Relaxed structures: TaZnB4

The amount of C in TaZnB4 was varied, by putting it in place of one B atom (site 2 of 2) in cells of 48, 24 and 12 atoms. In each cell the atoms and the lattice relaxed.

C substituting for B (site 2 of 2) in TaZnB4 (Pmmm), 3.12% C, relaxed in PBE:
{"group": "Fmm2", "cell": {"a": 12.218, "b": 13.522, "c": 10.618}, "sites": [["B", "4a", 0, 0, 0.2958], ["B", "4a", 0, 0, 0.7922], ["B", "4a", 0, 0, 0.9583], ["B", "8b", 0.25, 0.25, 0.2907], ["B", "8b", 0.25, 0.25, 0.4598], ["B", "8c", 0, 0.2495, 0.4601], ["B", "8c", 0, 0.2496, 0.2915], ["B", "8d", 0.1172, 0, 0.5365], ["B", "8d", 0.1225, 0, 0.704], ["B", "8d", 0.1247, 0, 0.2097], ["B", "8d", 0.126, 0, 0.043], ["B", "8d", 0.2473, 0, 0.4564], ["B", "8d", 0.2494, 0, 0.7892], ["B", "16e", 0.125, 0.2498, 0.5429], ["B", "16e", 0.1253, 0.2494, 0.2075], ["C", "4a", 0, 0, 0.454], ["Ta", "16e", 0.1253, 0.129, 0.3737], ["Ta", "16e", 0.1258, 0.1264, 0.8757], ["Zn", "8c", 0, 0.1242, 0.1214], ["Zn", "8c", 0, 0.1293, 0.6396], ["Zn", "16e", 0.2496, 0.1241, 0.6242]]}

C substituting for B (site 2 of 2) in TaZnB4 (Pmmm), 6.25% C, relaxed in PBE:
{"group": "Fmm2", "cell": {"a": 6.836, "b": 12.156, "c": 10.555}, "sites": [["B", "4a", 0, 0, 0.0847], ["B", "4a", 0, 0, 0.5761], ["B", "4a", 0, 0, 0.915], ["B", "8c", 0, 0.1169, 0.3396], ["B", "8c", 0, 0.1231, 0.1725], ["B", "8c", 0, 0.1244, 0.6639], ["B", "8c", 0, 0.1263, 0.8305], ["B", "8c", 0, 0.2462, 0.418], ["B", "8c", 0, 0.2496, 0.5862], ["C", "4a", 0, 0, 0.4209], ["Ta", "16e", 0.2385, 0.1265, 0.0004], ["Zn", "8b", 0.25, 0.25, 0.2513], ["Zn", "8d", 0.2408, 0, 0.7389]]}

C substituting for B (site 2 of 2) in TaZnB4 (Pmmm), 12.5% C, relaxed in PBE:
12
Lattice="-3.0029 3.4749 0 -3.0029 -3.4749 0 3.0029 0 5.2348" pbc="T T T"
Zn -3.003 -0.059 0.09
Zn 0 0.059 0.09
B -1.473 -1.737 0.851
B -1.53 1.737 0.851
B -3.003 1.737 1.748
B -3.003 -1.737 1.758
Ta -4.504 0 2.614
Ta -1.501 0 2.614
C 0 1.737 3.439
B 0 -1.737 3.472
B -1.564 -1.737 4.324
B -1.439 1.737 4.324
